Relaxed structures from a DFT study of interstitial Pt in Ge (Fd-3m)

They can include metastable forms and reference structures, such as a clean host or a free molecule. Learned potentials proposed many of the starting structures, and made any amorphous part.

A periodic cell (Ge54Pt, charge +4), relaxed in r2SCAN with forces of up to 0.11 eV/Å left:
55
Lattice="8.5147 -8.5147 0 8.5147 0 8.5147 0 -8.5147 8.5147" pbc="T T T"
Ge 7.844 -6.405 2.148
Ge 4.983 -3.556 2.12
Ge 2.062 -0.79 2.119
Ge 6.393 -7.785 3.537
Ge 3.578 -4.965 3.531
Ge 9.18 -10.683 3.554
Ge 7.798 -9.222 4.946
Ge 2.134 -3.577 4.932
Ge 4.882 -0.901 4.884
Ge 4.982 -6.384 4.955
Ge 10.546 -6.384 5.005
Ge 7.835 -3.547 4.983
Ge 6.387 -4.957 6.346
Ge 9.261 -13.463 6.388
Ge 12.001 -10.694 6.386
Ge 6.396 -10.605 6.384
Ge 3.565 -7.787 6.365
Ge 9.175 -7.826 6.389
Ge 7.862 -12.005 7.769
Ge 4.968 -9.206 7.79
Ge 10.675 -9.184 7.779
Ge 2.157 -6.388 7.788
Ge 7.793 -6.37 7.779
Ge 4.983 -3.554 7.769
Ge 10.57 -3.533 7.883
Ge 7.803 -0.754 7.862
Ge 13.397 -6.296 7.993
Ge 9.249 -16.289 9.198
Ge 12.066 -13.455 9.174
Ge 6.514 -13.423 9.209
Ge 14.845 -10.652 9.223
Ge 3.593 -10.634 9.207
Ge 9.26 -10.603 9.204
Ge 6.393 -7.794 9.175
Ge 9.184 -5.001 9.239
Ge 12.024 -7.816 9.275
Ge 10.707 -12.017 10.613
Ge 7.855 -9.157 10.601
Ge 5.007 -6.343 10.568
Ge 7.772 -3.557 10.632
Ge 13.494 -9.204 10.66
Ge 10.642 -6.361 10.669
Ge 12.072 -16.29 11.877
Ge 9.265 -13.41 11.996
Ge 6.496 -10.628 11.98
Ge 14.866 -13.484 12.058
Ge 12.068 -10.601 12.058
Ge 9.257 -7.796 12.061
Ge 7.889 -6.299 13.422
Ge 13.528 -11.986 13.452
Ge 10.661 -9.204 13.491
Pt 12.874 -15.654 14.209
Ge 15.126 -16.3 14.824
Ge 12.099 -13.318 14.889
Ge 9.243 -10.628 14.875

A periodic cell (Ge54Pt, charge +2), relaxed in r2SCAN with forces of up to 0.11 eV/Å left:
55
Lattice="8.5147 -8.5147 0 8.5147 0 8.5147 0 -8.5147 8.5147" pbc="T T T"
Ge 7.787 -6.383 2.126
Ge 4.961 -3.554 2.125
Ge 2.129 -0.73 2.129
Ge 9.241 -10.649 3.554
Ge 6.385 -7.788 3.55
Ge 3.552 -4.963 3.554
Ge 7.851 -9.18 4.939
Ge 10.696 -6.332 4.916
Ge 7.775 -3.547 4.947
Ge 4.965 -0.741 4.948
Ge 4.955 -6.387 4.969
Ge 2.129 -3.562 4.971
Ge 6.437 -10.595 6.339
Ge 9.276 -7.754 6.341
Ge 9.241 -13.478 6.409
Ge 12.059 -10.643 6.363
Ge 3.555 -7.787 6.41
Ge 6.388 -4.969 6.36
Ge 7.787 -12.069 7.785
Ge 4.959 -9.244 7.785
Ge 10.696 -9.166 7.766
Ge 13.485 -6.391 7.831
Ge 7.862 -6.334 7.765
Ge 4.976 -3.541 7.763
Ge 10.641 -3.549 7.834
Ge 2.076 -6.436 7.856
Ge 7.753 -0.764 7.853
Ge 12.064 -13.483 9.107
Ge 9.213 -10.576 9.095
Ge 6.454 -7.819 9.093
Ge 6.385 -13.47 9.222
Ge 3.559 -10.645 9.224
Ge 12.063 -7.777 9.246
Ge 9.253 -4.97 9.247
Ge 9.178 -16.367 9.255
Ge 14.848 -10.7 9.277
Ge 7.815 -9.214 10.634
Ge 13.484 -9.189 10.648
Ge 10.485 -11.96 10.673
Ge 5.059 -6.545 10.665
Ge 10.64 -6.392 10.68
Ge 7.842 -3.552 10.65
Pt 12.769 -12.774 11.353
Ge 15.056 -13.585 12.037
Ge 6.388 -10.64 12.029
Ge 11.968 -10.487 12.044
Ge 12.06 -16.358 12.061
Ge 9.186 -13.48 12.059
Ge 9.214 -7.818 12.075
Ge 13.482 -12.067 13.603
Ge 10.575 -9.212 13.617
Ge 7.815 -6.455 13.614
Ge 14.848 -16.381 14.943
Ge 12.053 -13.492 14.946
Ge 9.166 -10.698 14.944

A periodic cell (Ge54Pt), relaxed in r2SCAN:
55
Lattice="8.5147 -8.5147 0 8.5147 0 8.5147 0 -8.5147 8.5147" pbc="T T T"
Ge 7.802 -6.4 2.134
Ge 4.96 -3.56 2.127
Ge 2.08 -0.732 2.063
Ge 9.232 -10.643 3.551
Ge 6.403 -7.824 3.574
Ge 3.556 -4.979 3.565
Ge 7.822 -9.247 4.987
Ge 10.531 -6.468 5.018
Ge 4.98 -6.401 4.976
Ge 2.133 -3.555 4.965
Ge 7.796 -3.579 4.974
Ge 4.949 -0.761 4.968
Ge 9.251 -13.492 6.408
Ge 12.07 -10.676 6.412
Ge 3.576 -7.821 6.413
Ge 6.399 -4.997 6.417
Ge 6.458 -10.645 6.475
Ge 9.214 -7.882 6.477
Ge 7.763 -0.66 7.747
Ge 4.993 -9.236 7.832
Ge 2.154 -6.392 7.803
Ge 7.814 -6.412 7.838
Ge 13.463 -6.375 7.826
Ge 4.974 -3.574 7.808
Ge 10.593 -3.491 7.782
Ge 7.851 -12.096 7.86
Ge 10.667 -9.279 7.859
Ge 9.2 -16.31 9.195
Ge 12.106 -13.526 9.227
Ge 3.547 -10.655 9.221
Ge 14.898 -10.614 9.192
Ge 12.076 -7.809 9.247
Ge 9.243 -4.962 9.214
Ge 6.383 -13.501 9.251
Ge 9.29 -10.717 9.307
Ge 6.464 -7.886 9.264
Ge 5.033 -6.446 10.547
Ge 13.494 -9.221 10.645
Ge 10.652 -6.383 10.638
Ge 7.842 -3.488 10.572
Ge 10.715 -12.142 10.717
Ge 7.858 -9.291 10.697
Ge 15.059 -13.408 12.045
Ge 11.989 -16.467 12.07
Ge 9.208 -13.525 12.099
Ge 6.38 -10.682 12.088
Ge 12.1 -10.626 12.088
Ge 9.255 -7.806 12.078
Pt 12.824 -14.227 12.774
Ge 13.567 -11.947 13.511
Ge 10.67 -9.215 13.481
Ge 7.854 -6.369 13.472
Ge 14.854 -16.268 14.846
Ge 9.189 -10.606 14.869
Ge 12.023 -13.455 15.009

A periodic cell (Ge54Pt, charge +1, net moment 1 μB), relaxed in r2SCAN:
55
Lattice="8.5147 -8.5147 0 8.5147 0 8.5147 0 -8.5147 8.5147" pbc="T T T"
Ge 7.798 -6.404 2.13
Ge 4.961 -3.559 2.138
Ge 2.059 -0.728 2.07
Ge 9.234 -10.653 3.556
Ge 6.403 -7.825 3.563
Ge 3.558 -4.978 3.567
Ge 7.82 -9.242 4.982
Ge 4.983 -6.403 4.971
Ge 10.528 -6.434 5.04
Ge 2.138 -3.555 4.975
Ge 7.796 -3.58 4.974
Ge 4.95 -0.756 4.977
Ge 9.257 -13.49 6.409
Ge 12.072 -10.675 6.411
Ge 3.58 -7.821 6.401
Ge 6.399 -5 6.404
Ge 6.481 -10.653 6.467
Ge 9.228 -7.899 6.469
Ge 7.758 -0.661 7.74
Ge 4.987 -9.242 7.826
Ge 2.158 -6.397 7.803
Ge 7.821 -6.407 7.827
Ge 13.466 -6.372 7.837
Ge 4.978 -3.577 7.807
Ge 10.564 -3.471 7.82
Ge 7.861 -12.099 7.876
Ge 10.674 -9.282 7.874
Ge 9.194 -16.31 9.177
Ge 6.383 -13.497 9.25
Ge 12.102 -13.522 9.217
Ge 3.555 -10.653 9.227
Ge 14.894 -10.611 9.178
Ge 6.489 -7.908 9.235
Ge 12.076 -7.804 9.247
Ge 9.233 -4.974 9.226
Ge 9.296 -10.717 9.313
Ge 5.032 -6.459 10.532
Ge 13.497 -9.22 10.643
Ge 10.656 -6.38 10.65
Ge 7.826 -3.48 10.583
Ge 10.719 -12.144 10.726
Ge 7.867 -9.287 10.714
Ge 12.043 -16.463 12.015
Ge 15.043 -13.461 12.01
Ge 9.203 -13.528 12.081
Ge 6.382 -10.678 12.084
Ge 12.104 -10.624 12.078
Ge 9.259 -7.799 12.08
Pt 12.791 -14.207 12.785
Ge 10.674 -9.216 13.485
Ge 7.852 -6.365 13.486
Ge 13.522 -11.948 13.556
Ge 14.849 -16.263 14.84
Ge 9.188 -10.606 14.856
Ge 12.017 -13.439 15.036

A periodic cell (Ge54Pt, charge +3, net moment 1 μB), relaxed in r2SCAN:
55
Lattice="8.5147 -8.5147 0 8.5147 0 8.5147 0 -8.5147 8.5147" pbc="T T T"
Ge 7.785 -6.391 2.119
Ge 4.963 -3.556 2.128
Ge 2.125 -0.737 2.12
Ge 9.243 -10.642 3.56
Ge 6.388 -7.78 3.56
Ge 3.551 -4.961 3.55
Ge 7.85 -9.179 4.946
Ge 10.682 -6.351 4.939
Ge 7.779 -3.548 4.948
Ge 4.968 -0.738 4.948
Ge 4.954 -6.381 4.967
Ge 2.134 -3.56 4.967
Ge 9.228 -13.467 6.384
Ge 6.459 -10.583 6.369
Ge 12.058 -10.641 6.359
Ge 3.562 -7.795 6.392
Ge 9.264 -7.769 6.367
Ge 6.388 -4.971 6.356
Ge 7.8 -12.08 7.809
Ge 4.951 -9.236 7.802
Ge 10.701 -9.181 7.78
Ge 2.054 -6.449 7.825
Ge 13.486 -6.391 7.835
Ge 7.854 -6.331 7.774
Ge 4.99 -3.529 7.753
Ge 10.64 -3.547 7.838
Ge 7.765 -0.748 7.827
Ge 12.083 -13.496 9.069
Ge 9.231 -10.58 9.13
Ge 6.467 -7.813 9.12
Ge 9.179 -16.368 9.249
Ge 6.38 -13.472 9.227
Ge 3.559 -10.651 9.227
Ge 12.06 -7.779 9.246
Ge 9.25 -4.97 9.247
Ge 14.861 -10.68 9.255
Ge 13.512 -9.175 10.638
Ge 4.985 -6.551 10.645
Ge 7.855 -3.522 10.634
Ge 10.489 -12.024 10.683
Ge 7.813 -9.224 10.651
Ge 10.646 -6.387 10.675
Pt 12.77 -12.773 11.354
Ge 15.053 -13.522 12.027
Ge 6.383 -10.646 12.034
Ge 12.032 -16.372 12.071
Ge 9.173 -13.511 12.075
Ge 12.045 -10.481 12.066
Ge 9.215 -7.808 12.058
Ge 13.461 -12.053 13.639
Ge 10.561 -9.219 13.588
Ge 7.797 -6.452 13.578
Ge 14.843 -16.366 14.929
Ge 9.174 -10.701 14.934
Ge 12.038 -13.503 14.956

A periodic cell (Ge54Pt, charge +1, net moment 1 μB), relaxed in r2SCAN with forces of up to 0.20 eV/Å left:
55
Lattice="8.5147 -8.5147 0 8.5147 0 8.5147 0 -8.5147 8.5147" pbc="T T T"
Ge 7.803 -6.421 2.123
Ge 4.969 -3.581 2.115
Ge 2.167 -0.754 2.073
Ge 9.206 -10.568 3.498
Ge 3.567 -4.979 3.549
Ge 6.381 -7.82 3.55
Ge 7.798 -9.232 4.97
Ge 4.969 -6.408 4.962
Ge 10.625 -6.429 4.957
Ge 2.232 -3.553 5.01
Ge 7.785 -3.577 4.959
Ge 4.941 -0.74 4.959
Ge 6.409 -10.728 6.34
Ge 3.572 -7.878 6.345
Ge 12.046 -10.6 6.443
Ge 9.204 -7.825 6.391
Ge 6.365 -4.981 6.386
Ge 9.266 -13.537 6.499
Ge 7.807 -12.111 7.825
Ge 4.991 -9.307 7.754
Ge 2.185 -6.494 7.807
Ge 7.781 -6.412 7.786
Ge 4.936 -3.577 7.806
Ge 10.607 -3.583 7.79
Ge 7.782 -0.734 7.808
Ge 10.602 -9.218 7.852
Ge 13.417 -6.401 7.852
Ge 9.213 -16.358 9.218
Ge 6.381 -13.517 9.23
Ge 12.05 -13.525 9.217
Ge 3.559 -10.703 9.181
Ge 9.207 -10.689 9.238
Ge 14.79 -10.584 9.204
Ge 6.388 -7.878 9.18
Ge 9.17 -4.976 9.191
Ge 11.981 -7.778 9.288
Ge 7.712 -3.531 10.499
Ge 10.629 -12.115 10.639
Ge 7.785 -9.279 10.635
Ge 4.944 -6.495 10.585
Ge 13.415 -9.209 10.685
Ge 10.552 -6.357 10.706
Ge 12.037 -16.362 12.05
Ge 14.739 -13.539 12.017
Ge 9.208 -13.517 12.066
Ge 6.363 -10.675 12.065
Ge 12.032 -10.695 12.061
Ge 9.19 -7.888 12.072
Pt 8.517 -4.38 12.684
Ge 13.425 -12.121 13.488
Ge 10.626 -9.286 13.478
Ge 7.792 -6.566 13.573
Ge 12.016 -13.521 14.909
Ge 9.189 -10.672 14.902
Ge 14.797 -16.362 14.961

A periodic cell (Ge128Pt, charge +2), relaxed in r2SCAN:
129
Lattice="11.353 -11.353 0 11.353 0 11.353 0 -11.353 11.353" pbc="T T T"
Ge 10.646 -9.221 2.131
Ge 7.804 -6.385 2.134
Ge 4.969 -3.544 2.131
Ge 2.116 -0.721 2.134
Ge 9.223 -10.638 3.545
Ge 3.552 -4.966 3.545
Ge 12.054 -13.49 3.553
Ge 6.385 -7.805 3.552
Ge 10.646 -12.053 4.963
Ge 7.805 -9.223 4.967
Ge 13.457 -9.226 4.972
Ge 4.968 -6.385 4.967
Ge 10.638 -6.385 4.965
Ge 7.804 -3.551 4.966
Ge 2.137 -3.546 4.964
Ge 4.963 -0.733 4.973
Ge 12.086 -16.318 6.381
Ge 9.226 -13.457 6.38
Ge 14.897 -13.491 6.39
Ge 6.384 -10.639 6.388
Ge 12.053 -10.645 6.389
Ge 3.552 -7.805 6.388
Ge 9.222 -7.805 6.386
Ge 6.385 -4.968 6.386
Ge 10.67 -14.873 7.772
Ge 7.799 -12.058 7.806
Ge 13.489 -12.054 7.8
Ge 4.967 -9.223 7.806
Ge 10.638 -9.224 7.808
Ge 16.342 -9.2 7.783
Ge 2.133 -6.391 7.807
Ge 7.805 -6.385 7.802
Ge 13.446 -6.391 7.815
Ge 4.966 -3.553 7.809
Ge 10.646 -3.545 7.795
Ge 7.799 -0.743 7.814
Ge 12.08 -19.147 9.25
Ge 9.268 -16.277 9.2
Ge 14.896 -16.323 9.223
Ge 12.074 -13.47 9.219
Ge 17.731 -13.49 9.232
Ge 3.547 -10.643 9.22
Ge 9.221 -10.647 9.221
Ge 14.916 -10.627 9.2
Ge 6.386 -7.805 9.22
Ge 12.052 -7.811 9.232
Ge 9.226 -4.963 9.212
Ge 6.396 -13.463 9.25
Ge 10.638 -17.738 10.646
Ge 7.805 -14.906 10.645
Ge 13.482 -14.899 10.64
Ge 10.644 -12.062 10.639
Ge 16.323 -12.047 10.631
Ge 7.801 -9.224 10.638
Ge 13.495 -9.222 10.631
Ge 4.966 -6.391 10.639
Ge 10.647 -6.376 10.632
Ge 7.813 -3.544 10.633
Ge 4.958 -12.049 10.657
Ge 2.139 -9.233 10.656
Ge 19.157 -9.235 10.679
Ge 16.306 -6.387 10.681
Ge 13.463 -3.545 10.666
Ge 10.643 -0.728 10.666
Ge 12.05 -16.311 12.05
Ge 17.738 -16.308 12.027
Ge 9.233 -13.494 12.049
Ge 14.899 -13.463 12.039
Ge 12.08 -10.646 12.04
Ge 9.237 -7.804 12.025
Ge 12.061 -21.997 12.066
Ge 9.224 -19.153 12.067
Ge 14.904 -19.159 12.06
Ge 6.389 -16.319 12.067
Ge 3.547 -13.481 12.066
Ge 20.572 -13.496 12.075
Ge 6.386 -10.636 12.061
Ge 17.73 -10.646 12.073
Ge 14.895 -7.814 12.074
Ge 12.048 -4.969 12.075
Ge 10.681 -9.192 13.45
Ge 7.821 -6.371 13.431
Ge 13.462 -17.749 13.456
Ge 10.643 -14.901 13.486
Ge 16.352 -14.862 13.45
Ge 7.794 -12.081 13.456
Ge 13.488 -12.056 13.482
Ge 19.164 -12.052 13.474
Ge 4.921 -9.266 13.505
Ge 16.316 -9.227 13.494
Ge 13.491 -6.379 13.474
Ge 10.627 -3.563 13.506
Ge 17.743 -19.159 14.773
Ge 14.876 -16.273 14.791
Ge 9.273 -10.669 14.791
Ge 14.873 -22.023 14.933
Ge 12.057 -19.152 14.9
Ge 9.222 -16.319 14.901
Ge 20.554 -16.344 14.922
Ge 6.39 -13.485 14.9
Ge 12.066 -13.477 14.888
Ge 17.744 -13.447 14.892
Ge 14.898 -10.646 14.911
Ge 12.097 -7.8 14.891
Ge 13.488 -14.902 16.321
Ge 19.16 -14.855 16.309
Ge 10.642 -12.055 16.322
Ge 16.318 -12.06 16.33
Ge 7.896 -9.386 16.346
Ge 13.484 -9.225 16.33
Ge 10.689 -6.384 16.309
Ge 16.157 -17.642 16.352
Pt 18.445 -18.449 17.028
Ge 20.736 -19.253 17.707
Ge 12.059 -16.318 17.729
Ge 17.646 -16.157 17.712
Ge 9.225 -13.483 17.729
Ge 14.901 -13.489 17.738
Ge 12.055 -10.641 17.738
Ge 17.735 -22.042 17.75
Ge 14.853 -19.159 17.75
Ge 13.476 -12.066 19.171
Ge 19.154 -17.739 19.284
Ge 16.27 -14.875 19.269
Ge 10.666 -9.271 19.267
Ge 20.544 -22.034 20.608
Ge 17.722 -19.172 20.627
Ge 14.861 -16.352 20.609
Ge 12.055 -13.488 20.577

A periodic cell (Ge128Pt, charge +1, net moment 1 μB), relaxed in r2SCAN:
129
Lattice="11.353 -11.353 0 11.353 0 11.353 0 -11.353 11.353" pbc="T T T"
Ge 10.646 -9.228 2.134
Ge 7.795 -6.381 2.13
Ge 4.959 -3.541 2.129
Ge 2.113 -0.707 2.112
Ge 12.062 -13.482 3.544
Ge 6.38 -7.802 3.549
Ge 3.547 -4.966 3.546
Ge 9.227 -10.647 3.552
Ge 4.896 -0.72 4.915
Ge 10.646 -12.066 4.969
Ge 7.804 -9.223 4.962
Ge 13.455 -9.221 4.958
Ge 4.964 -6.382 4.968
Ge 10.635 -6.384 4.964
Ge 2.128 -3.547 4.963
Ge 7.795 -3.548 4.967
Ge 12.068 -16.311 6.385
Ge 9.227 -13.483 6.388
Ge 14.891 -13.487 6.385
Ge 6.387 -10.64 6.384
Ge 12.06 -10.648 6.389
Ge 3.55 -7.803 6.389
Ge 9.22 -7.806 6.385
Ge 6.383 -4.969 6.39
Ge 10.652 -14.895 7.806
Ge 7.808 -12.061 7.801
Ge 13.476 -12.07 7.806
Ge 4.97 -9.224 7.806
Ge 10.64 -9.226 7.802
Ge 2.129 -6.382 7.802
Ge 7.803 -6.39 7.807
Ge 13.457 -6.386 7.799
Ge 10.644 -3.556 7.81
Ge 4.963 -3.547 7.802
Ge 7.799 -0.748 7.809
Ge 16.187 -9.238 7.854
Ge 12.089 -19.161 9.234
Ge 14.898 -16.316 9.222
Ge 6.396 -13.481 9.225
Ge 12.063 -13.482 9.228
Ge 17.742 -13.507 9.234
Ge 3.555 -10.645 9.227
Ge 9.227 -10.647 9.223
Ge 6.385 -7.807 9.229
Ge 12.061 -7.816 9.225
Ge 9.225 -4.975 9.228
Ge 9.295 -16.309 9.276
Ge 14.888 -10.712 9.277
Ge 7.809 -14.901 10.647
Ge 13.482 -14.901 10.647
Ge 4.976 -12.062 10.643
Ge 10.644 -12.064 10.645
Ge 2.137 -9.227 10.648
Ge 7.809 -9.229 10.641
Ge 13.481 -9.229 10.648
Ge 4.963 -6.383 10.639
Ge 10.643 -6.395 10.643
Ge 7.808 -3.557 10.649
Ge 13.46 -3.527 10.639
Ge 10.615 -0.681 10.617
Ge 10.671 -17.765 10.678
Ge 16.345 -12.09 10.676
Ge 19.151 -9.216 10.682
Ge 16.243 -6.312 10.664
Ge 12.05 -21.996 12.048
Ge 20.576 -13.469 12.049
Ge 9.224 -19.164 12.088
Ge 14.898 -19.155 12.057
Ge 6.384 -16.31 12.062
Ge 12.078 -16.322 12.08
Ge 17.735 -16.318 12.057
Ge 3.547 -13.478 12.055
Ge 9.231 -13.488 12.062
Ge 14.902 -13.497 12.079
Ge 12.068 -10.651 12.062
Ge 6.396 -10.649 12.062
Ge 17.744 -10.644 12.086
Ge 9.228 -7.815 12.063
Ge 14.889 -7.803 12.062
Ge 12.057 -4.966 12.057
Ge 13.493 -17.74 13.496
Ge 10.644 -14.905 13.488
Ge 16.32 -14.913 13.495
Ge 7.807 -12.073 13.482
Ge 13.486 -12.063 13.488
Ge 19.161 -12.065 13.487
Ge 4.966 -9.219 13.456
Ge 10.654 -9.227 13.481
Ge 16.315 -9.214 13.481
Ge 7.8 -6.386 13.458
Ge 13.476 -6.379 13.482
Ge 10.641 -3.532 13.465
Ge 14.873 -21.97 14.866
Ge 12.053 -19.155 14.896
Ge 17.745 -19.166 14.862
Ge 9.215 -16.32 14.901
Ge 14.928 -16.348 14.926
Ge 20.551 -16.292 14.868
Ge 6.382 -13.482 14.897
Ge 12.083 -13.503 14.905
Ge 17.735 -13.473 14.896
Ge 9.3 -10.717 14.88
Ge 14.9 -10.634 14.901
Ge 12.062 -7.8 14.895
Ge 7.844 -9.268 16.182
Ge 16.351 -17.773 16.349
Ge 13.498 -14.917 16.327
Ge 19.153 -14.876 16.31
Ge 16.318 -12.055 16.317
Ge 13.482 -9.213 16.319
Ge 10.656 -6.316 16.266
Ge 10.678 -12.097 16.355
Ge 17.726 -22.131 17.69
Ge 14.862 -19.166 17.735
Ge 20.713 -19.145 17.689
Ge 12.054 -16.32 17.736
Ge 17.744 -16.282 17.735
Ge 9.225 -13.507 17.745
Ge 14.9 -13.474 17.735
Ge 12.088 -10.644 17.745
Pt 18.454 -19.869 18.45
Ge 19.168 -17.604 19.209
Ge 16.319 -14.875 19.151
Ge 13.49 -12.063 19.162
Ge 10.683 -9.217 19.162
Ge 20.544 -21.962 20.546
Ge 14.865 -16.285 20.541
Ge 12.046 -13.465 20.571
Ge 17.697 -19.115 20.715

A periodic cell (Ge128Pt), relaxed in r2SCAN:
129
Lattice="11.353 -11.353 0 11.353 0 11.353 0 -11.353 11.353" pbc="T T T"
Ge 10.648 -9.233 2.139
Ge 7.802 -6.387 2.122
Ge 4.963 -3.547 2.123
Ge 2.115 -0.706 2.109
Ge 12.064 -13.48 3.54
Ge 6.384 -7.801 3.544
Ge 3.546 -4.963 3.544
Ge 9.23 -10.65 3.559
Ge 4.909 -0.727 4.898
Ge 10.652 -12.071 4.975
Ge 7.805 -9.224 4.963
Ge 13.465 -9.217 4.965
Ge 4.966 -6.384 4.964
Ge 10.631 -6.385 4.961
Ge 2.131 -3.544 4.963
Ge 7.802 -3.548 4.968
Ge 12.067 -16.309 6.379
Ge 9.227 -13.484 6.391
Ge 14.895 -13.48 6.38
Ge 6.389 -10.64 6.385
Ge 12.065 -10.646 6.39
Ge 3.55 -7.802 6.385
Ge 9.222 -7.808 6.385
Ge 6.384 -4.969 6.385
Ge 10.65 -14.904 7.812
Ge 7.809 -12.061 7.806
Ge 13.48 -12.072 7.812
Ge 16.195 -9.277 7.847
Ge 4.971 -9.223 7.805
Ge 10.644 -9.227 7.805
Ge 2.128 -6.385 7.8
Ge 7.805 -6.389 7.805
Ge 13.465 -6.384 7.795
Ge 10.646 -3.562 7.813
Ge 4.966 -3.546 7.8
Ge 7.795 -0.743 7.8
Ge 12.086 -19.167 9.23
Ge 14.895 -16.313 9.215
Ge 6.391 -13.483 9.222
Ge 12.062 -13.487 9.228
Ge 17.747 -13.504 9.231
Ge 3.563 -10.646 9.228
Ge 9.229 -10.646 9.225
Ge 6.388 -7.806 9.226
Ge 12.064 -7.81 9.223
Ge 9.226 -4.98 9.23
Ge 9.282 -16.303 9.293
Ge 14.88 -10.704 9.293
Ge 4.98 -12.066 10.648
Ge 10.648 -12.066 10.646
Ge 2.142 -9.229 10.646
Ge 7.811 -9.227 10.643
Ge 4.963 -6.381 10.632
Ge 10.648 -6.397 10.648
Ge 16.265 -6.327 10.648
Ge 7.81 -3.559 10.649
Ge 13.468 -3.533 10.636
Ge 10.615 -0.677 10.61
Ge 10.676 -17.766 10.674
Ge 7.809 -14.894 10.656
Ge 13.484 -14.904 10.651
Ge 16.345 -12.095 10.675
Ge 13.476 -9.228 10.656
Ge 19.152 -9.219 10.674
Ge 12.049 -21.993 12.044
Ge 20.576 -13.464 12.042
Ge 9.232 -19.169 12.081
Ge 14.898 -19.15 12.052
Ge 6.381 -16.313 12.06
Ge 12.079 -16.325 12.081
Ge 17.731 -16.317 12.053
Ge 3.545 -13.479 12.055
Ge 9.231 -13.481 12.068
Ge 14.905 -13.5 12.082
Ge 17.75 -10.651 12.081
Ge 6.394 -10.643 12.065
Ge 12.062 -10.649 12.069
Ge 9.225 -7.811 12.067
Ge 14.897 -7.799 12.059
Ge 12.062 -4.963 12.056
Ge 13.498 -17.743 13.501
Ge 10.649 -14.905 13.488
Ge 16.323 -14.919 13.503
Ge 7.814 -12.069 13.483
Ge 13.485 -12.069 13.488
Ge 19.167 -12.067 13.491
Ge 4.962 -9.215 13.459
Ge 10.65 -9.231 13.485
Ge 16.323 -9.22 13.476
Ge 7.796 -6.38 13.461
Ge 13.485 -6.381 13.476
Ge 10.641 -3.53 13.461
Ge 14.871 -21.969 14.868
Ge 12.053 -19.156 14.899
Ge 17.747 -19.167 14.865
Ge 14.931 -16.352 14.935
Ge 9.214 -16.317 14.895
Ge 20.553 -16.288 14.867
Ge 6.385 -13.487 14.889
Ge 12.079 -13.498 14.908
Ge 17.736 -13.471 14.897
Ge 9.286 -10.705 14.896
Ge 14.898 -10.632 14.893
Ge 12.071 -7.802 14.888
Ge 7.847 -9.261 16.191
Ge 10.667 -6.322 16.249
Ge 13.499 -14.918 16.326
Ge 19.152 -14.88 16.314
Ge 16.32 -12.049 16.313
Ge 13.483 -9.221 16.321
Ge 16.362 -17.779 16.357
Ge 10.675 -12.094 16.353
Ge 17.674 -22.129 17.717
Ge 14.876 -19.168 17.747
Ge 20.717 -19.096 17.705
Ge 12.052 -16.321 17.732
Ge 17.751 -16.291 17.744
Ge 14.902 -13.469 17.73
Ge 12.084 -10.647 17.75
Ge 9.229 -13.503 17.751
Pt 18.472 -19.88 18.438
Ge 16.317 -14.882 19.146
Ge 19.215 -17.612 19.19
Ge 13.495 -12.065 19.165
Ge 10.678 -9.214 19.152
Ge 20.539 -21.958 20.536
Ge 14.874 -16.29 20.547
Ge 12.047 -13.466 20.572
Ge 17.699 -19.127 20.695

A periodic cell (Ge54Pt), relaxed in r2SCAN with forces of up to 0.15 eV/Å left:
55
Lattice="8.5147 -8.5147 0 8.5147 0 8.5147 0 -8.5147 8.5147" pbc="T T T"
Ge 7.876 -6.356 2.104
Ge 4.954 -3.628 2.158
Ge 2.103 -0.765 2.153
Ge 6.457 -7.787 3.439
Ge 9.215 -10.759 3.519
Ge 3.474 -5.029 3.524
Ge 7.917 -9.264 4.883
Ge 4.969 -6.313 4.899
Ge 10.66 -6.417 4.979
Ge 2.122 -3.596 4.983
Ge 7.806 -3.573 4.982
Ge 4.964 -0.75 4.977
Pt 5.742 -8.478 5.801
Ge 9.221 -13.515 6.412
Ge 12.059 -10.681 6.402
Ge 9.246 -7.853 6.373
Ge 6.374 -4.979 6.385
Ge 6.368 -10.778 6.484
Ge 3.427 -7.875 6.495
Ge 10.652 -9.249 7.805
Ge 7.739 -6.492 7.763
Ge 13.494 -6.408 7.817
Ge 4.973 -3.573 7.81
Ge 10.605 -3.626 7.805
Ge 7.813 -0.735 7.82
Ge 7.862 -12.078 7.859
Ge 2.137 -6.367 7.857
Ge 4.881 -9.331 7.995
Ge 9.248 -16.347 9.241
Ge 6.405 -13.496 9.237
Ge 14.899 -10.674 9.231
Ge 12.073 -7.843 9.226
Ge 9.174 -5.062 9.203
Ge 12.093 -13.489 9.274
Ge 3.467 -10.775 9.3
Ge 9.259 -10.646 9.275
Ge 6.361 -7.861 9.284
Ge 13.502 -9.24 10.634
Ge 10.6 -6.469 10.622
Ge 7.772 -3.63 10.618
Ge 10.685 -12.058 10.684
Ge 7.796 -9.266 10.676
Ge 4.969 -6.422 10.68
Ge 12.054 -16.369 12.081
Ge 9.257 -13.485 12.096
Ge 14.896 -13.527 12.099
Ge 6.372 -10.695 12.082
Ge 12.109 -10.636 12.107
Ge 9.214 -7.861 12.098
Ge 13.492 -12.106 13.503
Ge 10.629 -9.266 13.506
Ge 7.805 -6.429 13.503
Ge 14.898 -16.358 14.924
Ge 12.067 -13.523 14.916
Ge 9.213 -10.68 14.92
